Relaxed structures: Ti3Pd5

In Ti3Pd5, one Ti atom in 12 (next to 9 Pd and 5 Ti) was replaced by Zr, Nb or Hf. All runs used one cell of 32 atoms, in which the atoms and the lattice relaxed.

Ti3Pd5 (P4/mmm), relaxed in HISS:
{"group": "P4/mmm", "cell": {"a": 3.248, "c": 11.513}, "sites": [["Pd", "1b", 0, 0, 0.5], ["Pd", "2g", 0, 0, 0.2589], ["Pd", "2h", 0.5, 0.5, 0.1187], ["Ti", "1a", 0, 0, 0], ["Ti", "2h", 0.5, 0.5, 0.3626]]}

Ti3Pd5 (P4/mmm), relaxed in HSE06:
{"group": "P4/mmm", "cell": {"a": 3.263, "c": 11.474}, "sites": [["Pd", "1b", 0, 0, 0.5], ["Pd", "2g", 0, 0, 0.2586], ["Pd", "2h", 0.5, 0.5, 0.1191], ["Ti", "1a", 0, 0, 0], ["Ti", "2h", 0.5, 0.5, 0.3627]]}

Zr substituting for Ti (next to 9 Pd and 5 Ti) in Ti3Pd5 (P4/mmm), 1 in 12, relaxed in r2SCAN:
{"group": "I4mm", "cell": {"a": 6.585, "c": 22.934}, "sites": [["Pd", "2a", 0, 0, 0.1903], ["Pd", "2a", 0, 0, 0.3094], ["Pd", "2a", 0, 0, 0.6891], ["Pd", "2a", 0, 0, 0.8074], ["Pd", "4b", 0, 0.5, 0.1902], ["Pd", "4b", 0, 0.5, 0.3095], ["Pd", "8c", 0.2345, 0.2345, 0.0005], ["Pd", "8c", 0.2459, 0.2459, 0.8777], ["Pd", "8c", 0.2493, 0.2493, 0.6215], ["Ti", "2a", 0, 0, 0.0709], ["Ti", "2a", 0, 0, 0.5709], ["Ti", "2a", 0, 0, 0.9307], ["Ti", "4b", 0, 0.5, 0.068], ["Ti", "4b", 0, 0.5, 0.4314], ["Ti", "8c", 0.2499, 0.2499, 0.2498], ["Zr", "2a", 0, 0, 0.4353]]}

Zr substituting for Ti (next to 9 Pd and 5 Ti) in Ti3Pd5 (P4/mmm), 1 in 12, relaxed in PBEsol:
{"group": "I4mm", "cell": {"a": 6.553, "c": 22.682}, "sites": [["Pd", "2a", 0, 0, 0.1902], ["Pd", "2a", 0, 0, 0.3098], ["Pd", "2a", 0, 0, 0.6889], ["Pd", "2a", 0, 0, 0.8077], ["Pd", "4b", 0, 0.5, 0.1899], ["Pd", "4b", 0, 0.5, 0.3098], ["Pd", "8c", 0.2349, 0.2349, 0.0005], ["Pd", "8c", 0.246, 0.246, 0.8776], ["Pd", "8c", 0.2492, 0.2492, 0.6216], ["Ti", "2a", 0, 0, 0.071], ["Ti", "2a", 0, 0, 0.5704], ["Ti", "2a", 0, 0, 0.9305], ["Ti", "4b", 0, 0.5, 0.0681], ["Ti", "4b", 0, 0.5, 0.4314], ["Ti", "8c", 0.2499, 0.2499, 0.2498], ["Zr", "2a", 0, 0, 0.4353]]}

Zr substituting for Ti (next to 9 Pd and 5 Ti) in Ti3Pd5 (P4/mmm), 1 in 12, relaxed in r2SCAN+SOC:
{"group": "I4mm", "cell": {"a": 6.585, "c": 22.933}, "sites": [["Pd", "2a", 0, 0, 0.1903], ["Pd", "2a", 0, 0, 0.3094], ["Pd", "2a", 0, 0, 0.6891], ["Pd", "2a", 0, 0, 0.8074], ["Pd", "4b", 0, 0.5, 0.1902], ["Pd", "4b", 0, 0.5, 0.3095], ["Pd", "8c", 0.2345, 0.2345, 0.0005], ["Pd", "8c", 0.2459, 0.2459, 0.8777], ["Pd", "8c", 0.2493, 0.2493, 0.6215], ["Ti", "2a", 0, 0, 0.0709], ["Ti", "2a", 0, 0, 0.5709], ["Ti", "2a", 0, 0, 0.9307], ["Ti", "4b", 0, 0.5, 0.068], ["Ti", "4b", 0, 0.5, 0.4314], ["Ti", "8c", 0.2499, 0.2499, 0.2498], ["Zr", "2a", 0, 0, 0.4353]]}

Zr substituting for Ti (next to 9 Pd and 5 Ti) in Ti3Pd5 (P4/mmm), 1 in 12, relaxed in HSE06:
{"group": "I4mm", "cell": {"a": 6.562, "c": 22.978}, "sites": [["Pd", "2a", 0, 0, 0.1905], ["Pd", "2a", 0, 0, 0.3091], ["Pd", "2a", 0, 0, 0.6893], ["Pd", "2a", 0, 0, 0.8073], ["Pd", "4b", 0, 0.5, 0.1905], ["Pd", "4b", 0, 0.5, 0.3092], ["Pd", "8c", 0.2339, 0.2339, 0.0005], ["Pd", "8c", 0.2462, 0.2462, 0.8781], ["Pd", "8c", 0.2496, 0.2496, 0.6211], ["Ti", "2a", 0, 0, 0.0708], ["Ti", "2a", 0, 0, 0.5718], ["Ti", "2a", 0, 0, 0.9308], ["Ti", "4b", 0, 0.5, 0.068], ["Ti", "4b", 0, 0.5, 0.4312], ["Ti", "8c", 0.2498, 0.2498, 0.2498], ["Zr", "2a", 0, 0, 0.4351]]}

Nb substituting for Ti (next to 9 Pd and 5 Ti) in Ti3Pd5 (P4/mmm), 1 in 12, relaxed in r2SCAN:
{"group": "I4mm", "cell": {"a": 6.572, "c": 22.858}, "sites": [["Nb", "2a", 0, 0, 0.4352], ["Pd", "2a", 0, 0, 0.1906], ["Pd", "2a", 0, 0, 0.3108], ["Pd", "2a", 0, 0, 0.6906], ["Pd", "2a", 0, 0, 0.8094], ["Pd", "4b", 0, 0.5, 0.1901], ["Pd", "4b", 0, 0.5, 0.3096], ["Pd", "8c", 0.2381, 0.2381, 0.9997], ["Pd", "8c", 0.2482, 0.2482, 0.6212], ["Pd", "8c", 0.2497, 0.2497, 0.8783], ["Ti", "2a", 0, 0, 0.0707], ["Ti", "2a", 0, 0, 0.567], ["Ti", "2a", 0, 0, 0.9306], ["Ti", "4b", 0, 0.5, 0.0682], ["Ti", "4b", 0, 0.5, 0.4315], ["Ti", "8c", 0.2499, 0.2499, 0.7498]]}

Nb substituting for Ti (next to 9 Pd and 5 Ti) in Ti3Pd5 (P4/mmm), 1 in 12, relaxed in PBEsol:
{"group": "I4mm", "cell": {"a": 6.539, "c": 22.62}, "sites": [["Nb", "2a", 0, 0, 0.4351], ["Pd", "2a", 0, 0, 0.1904], ["Pd", "2a", 0, 0, 0.3112], ["Pd", "2a", 0, 0, 0.6901], ["Pd", "2a", 0, 0, 0.8095], ["Pd", "4b", 0, 0.5, 0.1898], ["Pd", "4b", 0, 0.5, 0.3099], ["Pd", "8c", 0.2388, 0.2388, 0.9998], ["Pd", "8c", 0.2483, 0.2483, 0.6213], ["Pd", "8c", 0.2497, 0.2497, 0.8781], ["Ti", "2a", 0, 0, 0.0706], ["Ti", "2a", 0, 0, 0.5671], ["Ti", "2a", 0, 0, 0.9306], ["Ti", "4b", 0, 0.5, 0.0683], ["Ti", "4b", 0, 0.5, 0.4316], ["Ti", "8c", 0.2499, 0.2499, 0.7498]]}

Nb substituting for Ti (next to 9 Pd and 5 Ti) in Ti3Pd5 (P4/mmm), 1 in 12, relaxed in r2SCAN+SOC:
{"group": "I4mm", "cell": {"a": 6.571, "c": 22.857}, "sites": [["Nb", "2a", 0, 0, 0.4351], ["Pd", "2a", 0, 0, 0.1906], ["Pd", "2a", 0, 0, 0.3109], ["Pd", "2a", 0, 0, 0.6906], ["Pd", "2a", 0, 0, 0.8094], ["Pd", "4b", 0, 0.5, 0.1901], ["Pd", "4b", 0, 0.5, 0.3097], ["Pd", "8c", 0.2382, 0.2382, 0.9997], ["Pd", "8c", 0.2483, 0.2483, 0.6212], ["Pd", "8c", 0.2497, 0.2497, 0.8783], ["Ti", "2a", 0, 0, 0.0707], ["Ti", "2a", 0, 0, 0.5671], ["Ti", "2a", 0, 0, 0.9306], ["Ti", "4b", 0, 0.5, 0.0682], ["Ti", "4b", 0, 0.5, 0.4315], ["Ti", "8c", 0.2499, 0.2499, 0.7498]]}

Nb substituting for Ti (next to 9 Pd and 5 Ti) in Ti3Pd5 (P4/mmm), 1 in 12, relaxed in HSE06 (doubtful: this method may have relaxed the cell to another structure than the given one):
{"group": "I4mm", "cell": {"a": 6.553, "c": 22.9}, "sites": [["Nb", "2a", 0, 0, 0.431], ["Pd", "2a", 0, 0, 0.1914], ["Pd", "2a", 0, 0, 0.3112], ["Pd", "2a", 0, 0, 0.6896], ["Pd", "2a", 0, 0, 0.8081], ["Pd", "4b", 0, 0.5, 0.1903], ["Pd", "4b", 0, 0.5, 0.3095], ["Pd", "8c", 0.2403, 0.2403, 0.5], ["Pd", "8c", 0.2452, 0.2452, 0.8787], ["Pd", "8c", 0.2478, 0.2478, 0.121], ["Ti", "2a", 0, 0, 0.0687], ["Ti", "2a", 0, 0, 0.5702], ["Ti", "2a", 0, 0, 0.9333], ["Ti", "4b", 0, 0.5, 0.0686], ["Ti", "4b", 0, 0.5, 0.431], ["Ti", "8c", 0.2498, 0.2498, 0.7497]]}

Hf substituting for Ti (next to 9 Pd and 5 Ti) in Ti3Pd5 (P4/mmm), 1 in 12, relaxed in r2SCAN:
{"group": "I4mm", "cell": {"a": 6.577, "c": 22.945}, "sites": [["Hf", "2a", 0, 0, 0.4345], ["Pd", "2a", 0, 0, 0.1902], ["Pd", "2a", 0, 0, 0.3093], ["Pd", "2a", 0, 0, 0.6891], ["Pd", "2a", 0, 0, 0.8076], ["Pd", "4b", 0, 0.5, 0.1903], ["Pd", "4b", 0, 0.5, 0.3095], ["Pd", "8c", 0.2383, 0.2383, 0.0005], ["Pd", "8c", 0.2461, 0.2461, 0.8779], ["Pd", "8c", 0.2495, 0.2495, 0.6214], ["Ti", "2a", 0, 0, 0.0704], ["Ti", "2a", 0, 0, 0.5704], ["Ti", "2a", 0, 0, 0.9312], ["Ti", "4b", 0, 0.5, 0.0684], ["Ti", "4b", 0, 0.5, 0.4314], ["Ti", "8c", 0.25, 0.25, 0.2498]]}

Hf substituting for Ti (next to 9 Pd and 5 Ti) in Ti3Pd5 (P4/mmm), 1 in 12, relaxed in PBEsol:
{"group": "I4mm", "cell": {"a": 6.546, "c": 22.694}, "sites": [["Hf", "2a", 0, 0, 0.4347], ["Pd", "2a", 0, 0, 0.19], ["Pd", "2a", 0, 0, 0.3096], ["Pd", "2a", 0, 0, 0.6889], ["Pd", "2a", 0, 0, 0.8079], ["Pd", "4b", 0, 0.5, 0.19], ["Pd", "4b", 0, 0.5, 0.3098], ["Pd", "8c", 0.2378, 0.2378, 0.0005], ["Pd", "8c", 0.2461, 0.2461, 0.8777], ["Pd", "8c", 0.2494, 0.2494, 0.6215], ["Ti", "2a", 0, 0, 0.0706], ["Ti", "2a", 0, 0, 0.5701], ["Ti", "2a", 0, 0, 0.931], ["Ti", "4b", 0, 0.5, 0.0684], ["Ti", "4b", 0, 0.5, 0.4315], ["Ti", "8c", 0.25, 0.25, 0.7498]]}

Hf substituting for Ti (next to 9 Pd and 5 Ti) in Ti3Pd5 (P4/mmm), 1 in 12, relaxed in r2SCAN+SOC:
{"group": "I4mm", "cell": {"a": 6.576, "c": 22.943}, "sites": [["Hf", "2a", 0, 0, 0.4345], ["Pd", "2a", 0, 0, 0.1902], ["Pd", "2a", 0, 0, 0.3093], ["Pd", "2a", 0, 0, 0.6892], ["Pd", "2a", 0, 0, 0.8077], ["Pd", "4b", 0, 0.5, 0.1902], ["Pd", "4b", 0, 0.5, 0.3095], ["Pd", "8c", 0.2383, 0.2383, 0.0005], ["Pd", "8c", 0.2462, 0.2462, 0.8779], ["Pd", "8c", 0.2495, 0.2495, 0.6214], ["Ti", "2a", 0, 0, 0.0704], ["Ti", "2a", 0, 0, 0.5704], ["Ti", "2a", 0, 0, 0.9312], ["Ti", "4b", 0, 0.5, 0.0684], ["Ti", "4b", 0, 0.5, 0.4314], ["Ti", "8c", 0.25, 0.25, 0.7498]]}

Hf substituting for Ti (next to 9 Pd and 5 Ti) in Ti3Pd5 (P4/mmm), 1 in 12, relaxed in HISS:
{"group": "I4mm", "cell": {"a": 6.526, "c": 23.071}, "sites": [["Hf", "2a", 0, 0, 0.4349], ["Pd", "2a", 0, 0, 0.1907], ["Pd", "2a", 0, 0, 0.3088], ["Pd", "2a", 0, 0, 0.6895], ["Pd", "2a", 0, 0, 0.8072], ["Pd", "4b", 0, 0.5, 0.1906], ["Pd", "4b", 0, 0.5, 0.3088], ["Pd", "8c", 0.2351, 0.2351, 0.0005], ["Pd", "8c", 0.2462, 0.2462, 0.8783], ["Pd", "8c", 0.2499, 0.2499, 0.6208], ["Ti", "2a", 0, 0, 0.0704], ["Ti", "2a", 0, 0, 0.5716], ["Ti", "2a", 0, 0, 0.9312], ["Ti", "4b", 0, 0.5, 0.068], ["Ti", "4b", 0, 0.5, 0.4314], ["Ti", "8c", 0.2499, 0.2499, 0.2498]]}

Hf substituting for Ti (next to 9 Pd and 5 Ti) in Ti3Pd5 (P4/mmm), 1 in 12, relaxed in HSE06:
{"group": "I4mm", "cell": {"a": 6.557, "c": 22.991}, "sites": [["Hf", "2a", 0, 0, 0.4347], ["Pd", "2a", 0, 0, 0.1904], ["Pd", "2a", 0, 0, 0.309], ["Pd", "2a", 0, 0, 0.6893], ["Pd", "2a", 0, 0, 0.8073], ["Pd", "4b", 0, 0.5, 0.1905], ["Pd", "4b", 0, 0.5, 0.3092], ["Pd", "8c", 0.2362, 0.2362, 0.0005], ["Pd", "8c", 0.2461, 0.2461, 0.8782], ["Pd", "8c", 0.2497, 0.2497, 0.621], ["Ti", "2a", 0, 0, 0.0705], ["Ti", "2a", 0, 0, 0.5714], ["Ti", "2a", 0, 0, 0.9311], ["Ti", "4b", 0, 0.5, 0.0683], ["Ti", "4b", 0, 0.5, 0.4312], ["Ti", "8c", 0.2499, 0.2499, 0.2498]]}
